Computed properties of Mg2Zn3Se5 (Imm2)

This crystal was built from Mg2Zn3S5 (Imm2; itself made from ZnS by substitution) by replacing S by Se.

We optimised the atoms and lattice with plane-wave HSE06 in VASP, keeping the symmetry. We then ran G0W0@r2SCAN (VASP) on the result. For comparison we relaxed it with r2SCAN (VASP).

Computing times, on virtual CPUs of a shared Intel Xeon server
Method | k-points | One run
HSE06 (VASP) | 3×3×3 | 5.7 min on 6 CPUs
r2SCAN (VASP) | 6×6×6 | 4.1 min on 4 CPUs
SCAN (VASP) | 6×6×6 | 9.5 min on 2 CPUs
mTASK (VASP) | 6×6×6 | 6.5 min on 2 CPUs
G0W0@r2SCAN (VASP) | 3×3×3 | 32 min on 16 CPUs
evGW0@PBEsol (VASP) | 3×3×3 | 42 min on 16 CPUs
One run is the wall time to compute the 10-atom cell from scratch, at fixed geometry with those k-points, plus any analysis of its bands, orbitals and charges, which differs between methods. Semilocal runs correct the energies, forces and stresses of HSE06 (VASP) for a coarse k-mesh, and a single run's time leaves them out.

The G0W0@r2SCAN gap is rough, as its basis and k-mesh aren't fully converged. The HSE06 k-mesh is coarse, which can put its gap about 0.1 eV off.

The crystal is orthorhombic (Imm2). Its primitive cell in extended XYZ format, in Å:
10
Lattice="0 0 4.0916 0 5.7894 0 -10.2749 2.8947 -2.0458" pbc="T T T"
Mg -4.066 5.799 0
Mg -6.209 2.905 2.046
Se 0 1.4 2.046
Se -1.982 4.294 0
Se -4.044 1.527 2.046
Se -6.231 4.422 0
Se -8.293 7.188 2.046
Zn -8.295 5.782 0
Zn 0 5.771 0
Zn -1.98 2.887 2.046

Mg has 4 Se at 2.55 to 2.57 Å; Zn has 4 Se at 2.47 to 2.49 Å.

At 0 K, the machine-learned potential SevenNet-0+D3(BJ) finds no imaginary vibration in a supercell of 80 atoms.

Band gap (eV): HSE06 gives 2.77, G0W0@r2SCAN gives 3.14, r2SCAN gives 2.32
Formation energy (eV/atom): HSE06 gives −1.080, r2SCAN gives −1.085
Volume per atom (Å³): HSE06 gives 24.34, r2SCAN gives 24.07
Harmonic-mean electron mass (m_e): r2SCAN gives 0.163
Harmonic-mean hole mass (m_e): r2SCAN gives 0.39

In HSE06 the gap is direct; the valence edge is mainly Se p; the conduction edge is mainly Se s and Zn s. The self-consistent evGW0@PBEsol in the program VASP gives a band gap of 3.02 eV.